Relaxed structures: B2NP

Hydrostatic pressure was applied to B2NP. The atoms and the lattice relaxed at each pressure.

B2NP (P3m1), relaxed in SCAN (GPAW):
{"group": "P3m1", "cell": {"a": 2.887, "c": 4.848}, "sites": [["B", "1a", 0, 0, 0.0375], ["B", "1b", "1/3", "2/3", 0.4697], ["N", "1a", 0, 0, 0.367], ["P", "1b", "1/3", "2/3", 0.8758]]}

B2NP (P3m1), at 4 GPa, relaxed in HSE06 (VASP):
{"group": "P3m1", "cell": {"a": 2.857, "c": 4.821}, "sites": [["B", "1a", 0, 0, 0.0395], ["B", "1b", "1/3", "2/3", 0.4678], ["N", "1a", 0, 0, 0.3677], ["P", "1b", "1/3", "2/3", 0.875]]}

B2NP (P3m1), at 4 GPa, relaxed in PBEsol (VASP):
{"group": "P3m1", "cell": {"a": 2.857, "c": 4.831}, "sites": [["B", "1a", 0, 0, 0.0405], ["B", "1b", "1/3", "2/3", 0.4676], ["N", "1a", 0, 0, 0.3681], ["P", "1b", "1/3", "2/3", 0.8738]]}

B2NP (P3m1), at 4 GPa, relaxed in r2SCAN (VASP):
{"group": "P3m1", "cell": {"a": 2.872, "c": 4.834}, "sites": [["B", "1a", 0, 0, 0.0379], ["B", "1b", "1/3", "2/3", 0.4693], ["N", "1a", 0, 0, 0.3675], ["P", "1b", "1/3", "2/3", 0.8752]]}

B2NP (P3m1), at 4 GPa, relaxed in LDA (GPAW):
{"group": "P3m1", "cell": {"a": 2.836, "c": 4.803}, "sites": [["B", "1a", 0, 0, 0.0411], ["B", "1b", "1/3", "2/3", 0.4672], ["N", "1a", 0, 0, 0.368], ["P", "1b", "1/3", "2/3", 0.8736]]}

B2NP (P3m1), at 4 GPa, relaxed in SCAN (GPAW):
{"group": "P3m1", "cell": {"a": 2.869, "c": 4.825}, "sites": [["B", "1a", 0, 0, 0.0379], ["B", "1b", "1/3", "2/3", 0.4694], ["N", "1a", 0, 0, 0.3674], ["P", "1b", "1/3", "2/3", 0.8753]]}

B2NP (P3m1), at 8 GPa, relaxed in HSE06 (VASP):
{"group": "P3m1", "cell": {"a": 2.84, "c": 4.8}, "sites": [["B", "1a", 0, 0, 0.0398], ["B", "1b", "1/3", "2/3", 0.4676], ["N", "1a", 0, 0, 0.3681], ["P", "1b", "1/3", "2/3", 0.8745]]}

B2NP (P3m1), at 8 GPa, relaxed in PBEsol (VASP):
{"group": "P3m1", "cell": {"a": 2.84, "c": 4.81}, "sites": [["B", "1a", 0, 0, 0.0409], ["B", "1b", "1/3", "2/3", 0.4674], ["N", "1a", 0, 0, 0.3685], ["P", "1b", "1/3", "2/3", 0.8732]]}

B2NP (P3m1), at 8 GPa, relaxed in r2SCAN (VASP):
{"group": "P3m1", "cell": {"a": 2.855, "c": 4.813}, "sites": [["B", "1a", 0, 0, 0.0383], ["B", "1b", "1/3", "2/3", 0.4691], ["N", "1a", 0, 0, 0.3679], ["P", "1b", "1/3", "2/3", 0.8747]]}

B2NP (P3m1), at 8 GPa, relaxed in LDA (GPAW):
{"group": "P3m1", "cell": {"a": 2.82, "c": 4.783}, "sites": [["B", "1a", 0, 0, 0.0415], ["B", "1b", "1/3", "2/3", 0.467], ["N", "1a", 0, 0, 0.3684], ["P", "1b", "1/3", "2/3", 0.8731]]}

B2NP (P3m1), at 8 GPa, relaxed in SCAN (GPAW):
{"group": "P3m1", "cell": {"a": 2.852, "c": 4.804}, "sites": [["B", "1a", 0, 0, 0.0383], ["B", "1b", "1/3", "2/3", 0.4691], ["N", "1a", 0, 0, 0.3678], ["P", "1b", "1/3", "2/3", 0.8748]]}

B2NP (P3m1), at 16 GPa, relaxed in HSE06 (VASP):
{"group": "P3m1", "cell": {"a": 2.811, "c": 4.763}, "sites": [["B", "1a", 0, 0, 0.0405], ["B", "1b", "1/3", "2/3", 0.4672], ["N", "1a", 0, 0, 0.3688], ["P", "1b", "1/3", "2/3", 0.8736]]}

B2NP (P3m1), at 16 GPa, relaxed in PBEsol (VASP):
{"group": "P3m1", "cell": {"a": 2.808, "c": 4.772}, "sites": [["B", "1a", 0, 0, 0.0417], ["B", "1b", "1/3", "2/3", 0.4669], ["N", "1a", 0, 0, 0.3692], ["P", "1b", "1/3", "2/3", 0.8722]]}

B2NP (P3m1), at 16 GPa, relaxed in r2SCAN (VASP):
{"group": "P3m1", "cell": {"a": 2.824, "c": 4.774}, "sites": [["B", "1a", 0, 0, 0.039], ["B", "1b", "1/3", "2/3", 0.4686], ["N", "1a", 0, 0, 0.3686], ["P", "1b", "1/3", "2/3", 0.8738]]}

B2NP (P3m1), at 16 GPa, relaxed in LDA (GPAW):
{"group": "P3m1", "cell": {"a": 2.788, "c": 4.749}, "sites": [["B", "1a", 0, 0, 0.0427], ["B", "1b", "1/3", "2/3", 0.4666], ["N", "1a", 0, 0, 0.369], ["P", "1b", "1/3", "2/3", 0.8717]]}

B2NP (P3m1), at 16 GPa, relaxed in SCAN (GPAW):
{"group": "P3m1", "cell": {"a": 2.821, "c": 4.766}, "sites": [["B", "1a", 0, 0, 0.0391], ["B", "1b", "1/3", "2/3", 0.4686], ["N", "1a", 0, 0, 0.3684], ["P", "1b", "1/3", "2/3", 0.8738]]}
